Relaxed structures: VWN2

Biaxial strain was applied to VWN2 in the (001) plane. Positive strain is tensile. Indices refer to the conventional cell of the ordered crystal (Pmn21). The atoms and the rest of the lattice relaxed, so that the only stress is the imposed one.

VWN2 (Pmn21), unstable to distortion according to a learned potential, relaxed in r2SCAN (VASP):
{"group": "Pmn2_1", "cell": {"a": 3.065, "b": 5.332, "c": 5.549}, "sites": [["N", "2a", 0, 0.1141, 0.9442], ["N", "2a", 0, 0.3912, 0.53], ["V", "2a", 0, 0.0263, 0.5975], ["W", "2a", 0, 0.4058, 0.1783]]}

VWN2 (Pmn21), unstable to distortion according to a learned potential, relaxed in PBEsol (VASP):
{"group": "Pmn2_1", "cell": {"a": 3.052, "b": 5.309, "c": 5.502}, "sites": [["N", "2a", 0, 0.1168, 0.9448], ["N", "2a", 0, 0.3902, 0.5301], ["V", "2a", 0, 0.0297, 0.5987], ["W", "2a", 0, 0.4098, 0.1764]]}

VWN2 (Pmn21), +1.5% biaxial strain in the (001) plane, relaxed in r2SCAN (VASP):
{"group": "Pmn2_1", "cell": {"a": 3.109, "b": 5.411, "c": 5.459}, "sites": [["N", "2a", 0, 0.1122, 0.9451], ["N", "2a", 0, 0.3918, 0.5356], ["V", "2a", 0, 0.0276, 0.5925], ["W", "2a", 0, 0.4051, 0.1768]]}

VWN2 (Pmn21), +1.5% biaxial strain in the (001) plane, relaxed in PBEsol (VASP):
{"group": "Pmn2_1", "cell": {"a": 3.098, "b": 5.389, "c": 5.412}, "sites": [["N", "2a", 0, 0.1145, 0.9456], ["N", "2a", 0, 0.3906, 0.5358], ["V", "2a", 0, 0.0304, 0.5936], ["W", "2a", 0, 0.4087, 0.175]]}

VWN2 (Pmn21), +3% biaxial strain in the (001) plane, relaxed in r2SCAN (VASP):
{"group": "Pmn2_1", "cell": {"a": 3.155, "b": 5.491, "c": 5.372}, "sites": [["N", "2a", 0, 0.1095, 0.9467], ["N", "2a", 0, 0.3934, 0.5402], ["V", "2a", 0, 0.0298, 0.5887], ["W", "2a", 0, 0.4036, 0.1744]]}

VWN2 (Pmn21), +3% biaxial strain in the (001) plane, relaxed in PBEsol (VASP):
{"group": "Pmn2_1", "cell": {"a": 3.144, "b": 5.469, "c": 5.315}, "sites": [["N", "2a", 0, 0.1122, 0.947], ["N", "2a", 0, 0.3907, 0.5416], ["V", "2a", 0, 0.0314, 0.5889], ["W", "2a", 0, 0.4085, 0.1725]]}

VWN2 (Pmn21), +4.5% biaxial strain in the (001) plane, relaxed in r2SCAN (VASP):
{"group": "Pmn2_1", "cell": {"a": 3.201, "b": 5.571, "c": 5.284}, "sites": [["N", "2a", 0, 0.1073, 0.9488], ["N", "2a", 0, 0.3949, 0.5445], ["V", "2a", 0, 0.0324, 0.5852], ["W", "2a", 0, 0.4026, 0.1715]]}

VWN2 (Pmn21), +4.5% biaxial strain in the (001) plane, relaxed in PBEsol (VASP):
{"group": "Pmn2_1", "cell": {"a": 3.19, "b": 5.549, "c": 5.204}, "sites": [["N", "2a", 0, 0.1104, 0.9494], ["N", "2a", 0, 0.3902, 0.5481], ["V", "2a", 0, 0.034, 0.584], ["W", "2a", 0, 0.4096, 0.1685]]}

VWN2 (Pmn21), +4.5% biaxial strain in the (001) plane, other dimensions held, relaxed in r2SCAN (VASP):
{"group": "Pmn2_1", "cell": {"a": 3.201, "b": 5.571, "c": 5.555}, "sites": [["N", "2a", 0, 0.1059, 0.9523], ["N", "2a", 0, 0.4014, 0.5295], ["V", "2a", 0, 0.0315, 0.5957], ["W", "2a", 0, 0.4, 0.1726]]}

VWN2 (Pmn21), +4.5% biaxial strain in the (001) plane, other dimensions held, relaxed in PBEsol (VASP):
{"group": "Pmn2_1", "cell": {"a": 3.19, "b": 5.549, "c": 5.502}, "sites": [["N", "2a", 0, 0.1086, 0.9529], ["N", "2a", 0, 0.4001, 0.5297], ["V", "2a", 0, 0.0362, 0.5974], ["W", "2a", 0, 0.4042, 0.17]]}
